MgSc5Mn3Ni3 (Imm2)

MgSc5Mn3Ni3 was built from MgSc5Cu6 (Immm) by replacing 50% of the Cu by Ni in an ordered pattern, then replacing Cu by Mn.

We optimised the atoms and lattice with plane-wave r2SCAN in our DFT code, keeping the symmetry. We then ran the hybrid HSE06 (our DFT code) on the result. For comparison we relaxed it with PBEsol (our DFT code).

Computing times, on virtual CPUs of a shared AMD EPYC server
Method | k-points | One run
r2SCAN (our DFT code) | 8×8×8 | 1.8 min on 6 CPUs
r2SCAN (VASP) | 8×8×8 | not given
PBEsol (our DFT code) | 8×8×8 | 2.9 min on 2 CPUs
r2SCAN (our DFT code, second run) | 8×8×8 | 2.7 min on 2 CPUs
HSE06 (our DFT code) | 8×8×8 | 4 min on 16 CPUs
HSE12s (our DFT code) | 8×8×8 | 6.8 min on 16 CPUs
One run is the wall time to compute the 12-atom cell from scratch, at fixed geometry with those k-points, plus any analysis of its bands, orbitals and charges, which differs between methods.

r2SCAN tends to overstate a metal's moments. The formation energy's elemental references include antiferromagnetic fcc Mn. HSE06 tends to make a metal's bands too wide and its moments too large, so a GGA is often nearer to measurement. The density of states is a broadened average over interpolated bands, and can be 20% or more from the value at the Fermi level itself. Bulk MgSc5Mn3Ni3 was computed with parallel spins. At its relaxed geometry under PBEsol, the lower of two antiparallel starts ends within 15 meV per magnetic atom, so the true order is left open. That test may not hold for r2SCAN, which finds much larger moments.

The crystal is orthorhombic (Imm2). Its primitive cell in extended XYZ format, in Å:
12
Lattice="-4.614 0 0 0 6.5486 0 2.307 -3.2743 -6.9156" pbc="T T T"
Mg 0 3.264 0
Sc 0 6.543 0
Sc -2.307 3.275 -2.232
Sc 0 0.001 -4.683
Sc 0 3.278 -4.559
Sc -2.307 0.004 -2.357
Ni -2.307 5.068 0
Ni -2.307 -1.708 -4.533
Ni 0 1.566 -2.382
Mn -2.307 1.563 0
Mn 0 4.945 -2.3
Mn -2.307 1.67 -4.615

Property | r2SCAN | HSE06 | PBEsol
Formation energy (eV/atom) | −0.182 | n/a | −0.052
Spin moment per atom (μB) | 1.12 | 1.17 | 0.59
Volume per atom (Å³) | 17.41 | n/a | 15.61
Density of states within 0.4 eV of E_F (states/eV per atom) | 0.83 | 0.30 | 1.26

It has no band gap in r2SCAN, and the states at the Fermi level are mainly Sc d and Mn d. It has none in HSE06 or HSE12s either.

At 0 K, the machine-learned potential PET-OMat-S finds a vibration that is very soft or unstable.